ScGaAlN3 (P63mc)

The starting structure is that of AlN (P6_3mc), with 1/3 of the Al replaced by Ga and 1/3 of the Al replaced by Sc in one ordered arrangement.

Method
Our DFT code relaxed the cell in r2SCAN, with our DFT code's soft PAW datasets, plane waves to 500 eV, Gaussian smearing of 0.02 eV. That geometry also served for the hybrid HSE06 (VASP). A copy was also relaxed with PBEsol (our DFT code).

Computing times, on virtual CPUs of a shared AMD EPYC server
Method | k-points | One run
r2SCAN (our DFT code) | 10×10×2 | 39 s on 1 CPU
PBEsol (our DFT code) | 10×10×2 | 34 s on 1 CPU
LAK (VASP) | 10×10×2 | not given
SCAN+rVV10 (VASP) | 10×10×2 | not given
r2SCANh (VASP) | 5×5×1 | not given
HSE06 (VASP) | 6×6×1 | not given
HSE06+BSE (VASP) | 9×9×2 | not given
One run is the wall time to compute the 12-atom cell from scratch, at fixed geometry with those k-points, plus any analysis of its bands, orbitals and charges, which differs between methods. Semilocal runs correct the energies, forces and stresses of r2SCANh (VASP) for a coarse k-mesh, and a single run's time leaves them out. The time of a method with +BSE in its name includes its semilocal bands and screening, but not the run whose gap it borrows.

For the thermal conductivity, force constants were fitted to randomly displaced supercells, with k-meshes of their own, for the phonons' Boltzmann equation with three-phonon, four-phonon and isotope scattering. The crystal is perfect, ordered and at its 0 K volume, and conduction and scattering by electrons are left out. With r2SCAN or PBEsol, half of about 90 measured crystals came within a fifth and nine in ten within a factor of 2, not counting the softest and most anharmonic, for which no value is given. A random alloy can conduct several times less than an ordered one, and tens of times less if its masses differ widely. A learned potential lacks long-range dipole forces, and is typically 10 to 25% from DFT.

Structure
Hexagonal, P63mc (No. 186), with a = 3.257 Å, c = 15.738 Å
N 2b (2/3, 1/3, 0.3026), 2b (1/3, 2/3, 0.1197), 2b (1/3, 2/3, 0.4582)
Al 2b (1/3, 2/3, 0.3375)
Sc 2b (2/3, 1/3, 0.1660)
Ga 2b (2/3, 1/3, 0.4960)

Stability
At 0 K, r2SCAN finds no imaginary vibration at the zone centre.

Properties
Property | r2SCAN | HSE06 | PBEsol
Band gap (eV) | 3.45 | 4.19 | 2.95
Formation energy (eV/atom) | −1.305 | n/a | −1.188
Volume per atom (Å³) | 12.05 | n/a | 11.99
Mean lattice thermal conductivity at 300 K (W/(m K)) | 66.6 | n/a | 63.4

In r2SCAN the gap is direct; the valence edge is mainly N p; the conduction edge is mainly N s and Ga s. Excitons were added by the Bethe-Salpeter equation (HSE06+BSE, in VASP), on r2SCAN bands moved rigidly to the gap of HSE06. The equation's k-mesh and limited bands can put its refractive index 5% off, or 10% near the absorption edge. HSE06's gap is often 1 to 3 eV too narrow in a wide-gap crystal, and about 1 eV in a thin film, which puts the excitons too low by as much, and an index up to 15% too high. In HSE06+BSE, the mean refractive index at 589 nm is 2.44.